Computed properties of Hf4FeCu3 (Pmmm)

The starting structure is a calculated one from the Alexandria database (agm006059291).

How was it computed?
PBEsol: plane-wave DFT (VASP), gave the structure
PET-OMat-S: machine-learned potential, relaxed for itself

Computing times, on virtual CPUs of a shared Intel Xeon server
Method | k-points | One run
PBEsol (VASP) | 11×8×4 | 3.9 min on 2 CPUs
OFR2 (VASP) | 11×8×4 | 3.6 min on 4 CPUs
r2SCAN (VASP) | 11×8×4 | 7.1 min on 4 CPUs
PET-OMat-S | n/a | under 1 s on 1 CPU
One run is the wall time to compute the 8-atom cell from scratch, at fixed geometry with those k-points, plus any analysis of its bands, orbitals and charges, which differs between methods.

The properties listed below are for a state with no moment on Fe. The density of states is a broadened average over interpolated bands, and can be 20% or more from the value at the Fermi level itself. A review of the runs doubts the density of states from r2SCAN (VASP) and OFR2 (VASP), as a missing or small moment may come from starting with too little spin, or none.

Where are the atoms?
The crystal is orthorhombic (Pmmm). Its primitive cell in JSON:
{"lattice_angstrom": [[-3.1139, 0.0, 0.0], [0.0, -4.5313, 0.0], [0.0, 0.0, 9.0169]], "species": ["Fe", "Cu", "Cu", "Cu", "Hf", "Hf", "Hf", "Hf"], "fractional": [[0.5, 0.5, 0.0], [0.5, 0.5, 0.5], [0.5, 0.0, 0.2533], [0.5, 0.0, 0.7467], [0.0, 0.0, 0.0], [0.0, 0.0, 0.5], [0.0, 0.5, 0.2378], [0.0, 0.5, 0.7622]]}

What does the calculation predict?
Property | PBEsol | PET-OMat-S
Formation energy (eV/atom) | −0.177 | −0.169
Volume per atom (Å³) | 15.90 | 16.54
Bulk modulus (GPa) | n/a | 133
Density of states at E_F (states/eV per atom) | 0.96 | n/a

It has no band gap in PBEsol.

What is known of its stability?
At 0 K, PET-OMat-S finds it unstable, with imaginary vibration at the zone centre (down to 34i cm⁻¹).